Relaxed structures: MgO

A uniaxial stress strained MgO along [0001]. Positive strain is tensile. The atoms and the rest of the lattice relaxed, so that the only stress is the imposed one.

MgO (P63mc), +0.8% uniaxial strain along [0001], relaxed in PBEsol:
{"group": "P6_3mc", "cell": {"a": 3.294, "c": 5.062}, "sites": [["Mg", "2b", "1/3", "2/3", 0.9933], ["O", "2b", "1/3", "2/3", 0.3871]]}

MgO (P63mc), +1.6% uniaxial strain along [0001], relaxed in PBEsol:
{"group": "P6_3mc", "cell": {"a": 3.286, "c": 5.103}, "sites": [["Mg", "2b", "1/3", "2/3", 0.9947], ["O", "2b", "1/3", "2/3", 0.3856]]}

MgO (P63mc), +2.4% uniaxial strain along [0001], relaxed in PBEsol:
{"group": "P6_3mc", "cell": {"a": 3.278, "c": 5.143}, "sites": [["Mg", "2b", "1/3", "2/3", 0.996], ["O", "2b", "1/3", "2/3", 0.3843]]}

MgO (P63mc), +2.4% uniaxial strain along [0001], other dimensions held, relaxed in PBEsol:
{"group": "P6_3mc", "cell": {"a": 3.302, "c": 5.143}, "sites": [["Mg", "2b", "1/3", "2/3", 0.9952], ["O", "2b", "1/3", "2/3", 0.3851]]}
